Relaxed structures: YB2C2

In YB2C2, one Y atom in 8 was replaced by Sc, La or Ta. All runs used one cell of 40 atoms, in which the atoms and the lattice relaxed.

YB2C2 (P4/mbm), relaxed in LDA+SOC (our DFT code):
{"group": "P4/mbm", "cell": {"a": 5.292, "c": 3.472}, "sites": [["B", "4h", 0.136, 0.364, 0.5], ["C", "4h", 0.1624, 0.6624, 0.5], ["Y", "2a", 0, 0, 0]]}

Sc substituting for Y in YB2C2 (P4/mbm), 1 in 8, relaxed in r2SCAN (our DFT code):
{"group": "I4/m", "cell": {"a": 7.534, "c": 14.191}, "sites": [["B", "16i", 0.1133, 0.7512, 0.1225], ["B", "16i", 0.114, 0.75, 0.3756], ["C", "16i", 0.0877, 0.2491, 0.1231], ["C", "16i", 0.088, 0.2504, 0.3756], ["Sc", "2a", 0, 0, 0], ["Y", "2b", 0, 0, 0.5], ["Y", "4c", 0, 0.5, 0], ["Y", "4d", 0, 0.5, 0.25], ["Y", "4e", 0, 0, 0.2481]]}

Sc substituting for Y in YB2C2 (P4/mbm), 1 in 8, relaxed in PBEsol (VASP):
{"group": "I4/m", "cell": {"a": 7.53, "c": 13.889}, "sites": [["B", "16i", 0.1136, 0.7511, 0.1224], ["B", "16i", 0.1143, 0.75, 0.3756], ["C", "16i", 0.0875, 0.2491, 0.123], ["C", "16i", 0.0877, 0.2504, 0.3755], ["Sc", "2a", 0, 0, 0], ["Y", "2b", 0, 0, 0.5], ["Y", "4c", 0, 0.5, 0], ["Y", "4d", 0, 0.5, 0.25], ["Y", "4e", 0, 0, 0.248]]}

Sc substituting for Y in YB2C2 (P4/mbm), 1 in 8, relaxed in LDA+SOC (our DFT code):
{"group": "I4/m", "cell": {"a": 7.474, "c": 13.753}, "sites": [["B", "16i", 0.1137, 0.7512, 0.1223], ["B", "16i", 0.1145, 0.75, 0.3757], ["C", "16i", 0.0874, 0.249, 0.1228], ["C", "16i", 0.0876, 0.2504, 0.3755], ["Sc", "2a", 0, 0, 0], ["Y", "2b", 0, 0, 0.5], ["Y", "4c", 0, 0.5, 0], ["Y", "4d", 0, 0.5, 0.25], ["Y", "4e", 0, 0, 0.248]]}

La substituting for Y in YB2C2 (P4/mbm), 1 in 8, relaxed in r2SCAN (our DFT code):
{"group": "I4/m", "cell": {"a": 7.558, "c": 14.551}, "sites": [["B", "16i", 0.1128, 0.7499, 0.3741], ["B", "16i", 0.1139, 0.7488, 0.1288], ["C", "16i", 0.0881, 0.2495, 0.3744], ["C", "16i", 0.0882, 0.2516, 0.1291], ["La", "2a", 0, 0, 0], ["Y", "2b", 0, 0, 0.5], ["Y", "4c", 0, 0.5, 0], ["Y", "4d", 0, 0.5, 0.25], ["Y", "4e", 0, 0, 0.2512]]}

La substituting for Y in YB2C2 (P4/mbm), 1 in 8, relaxed in PBEsol (VASP):
{"group": "I4/m", "cell": {"a": 7.551, "c": 14.239}, "sites": [["B", "16i", 0.1132, 0.7499, 0.374], ["B", "16i", 0.1142, 0.7489, 0.1288], ["C", "16i", 0.0878, 0.2495, 0.3744], ["C", "16i", 0.0879, 0.2516, 0.129], ["La", "2a", 0, 0, 0], ["Y", "2b", 0, 0, 0.5], ["Y", "4c", 0, 0.5, 0], ["Y", "4d", 0, 0.5, 0.25], ["Y", "4e", 0, 0, 0.2514]]}

La substituting for Y in YB2C2 (P4/mbm), 1 in 8, relaxed in LDA+SOC (our DFT code):
{"group": "I4/m", "cell": {"a": 7.496, "c": 14.108}, "sites": [["B", "16i", 0.1133, 0.7499, 0.374], ["B", "16i", 0.1144, 0.7488, 0.129], ["C", "16i", 0.0877, 0.2495, 0.3744], ["C", "16i", 0.0878, 0.2516, 0.1291], ["La", "2a", 0, 0, 0], ["Y", "2b", 0, 0, 0.5], ["Y", "4c", 0, 0.5, 0], ["Y", "4d", 0, 0.5, 0.25], ["Y", "4e", 0, 0, 0.2515]]}

Ta substituting for Y in YB2C2 (P4/mbm), 1 in 8, relaxed in r2SCAN (our DFT code):
{"group": "I4/m", "cell": {"a": 7.532, "c": 14.001}, "sites": [["B", "16i", 0.1136, 0.7511, 0.1209], ["B", "16i", 0.1144, 0.7504, 0.3769], ["C", "16i", 0.0877, 0.248, 0.1217], ["C", "16i", 0.0879, 0.2508, 0.3762], ["Ta", "2a", 0, 0, 0], ["Y", "2b", 0, 0, 0.5], ["Y", "4c", 0, 0.5, 0], ["Y", "4d", 0, 0.5, 0.25], ["Y", "4e", 0, 0, 0.2434]]}

Ta substituting for Y in YB2C2 (P4/mbm), 1 in 8, relaxed in PBEsol (VASP):
{"group": "I4/m", "cell": {"a": 7.525, "c": 13.7}, "sites": [["B", "16i", 0.1139, 0.7508, 0.1209], ["B", "16i", 0.1151, 0.7505, 0.3771], ["C", "16i", 0.0873, 0.2509, 0.3762], ["C", "16i", 0.0874, 0.2475, 0.1211], ["Ta", "2a", 0, 0, 0], ["Y", "2b", 0, 0, 0.5], ["Y", "4c", 0, 0.5, 0], ["Y", "4d", 0, 0.5, 0.25], ["Y", "4e", 0, 0, 0.2435]]}

Ta substituting for Y in YB2C2 (P4/mbm), 1 in 8, relaxed in LDA+SOC (our DFT code):
{"group": "I4/m", "cell": {"a": 7.47, "c": 13.579}, "sites": [["B", "16i", 0.114, 0.7509, 0.1209], ["B", "16i", 0.1152, 0.7505, 0.3771], ["C", "16i", 0.0872, 0.2509, 0.3762], ["C", "16i", 0.0874, 0.2474, 0.121], ["Ta", "2a", 0, 0, 0], ["Y", "2b", 0, 0, 0.5], ["Y", "4c", 0, 0.5, 0], ["Y", "4d", 0, 0.5, 0.25], ["Y", "4e", 0, 0, 0.2438]]}
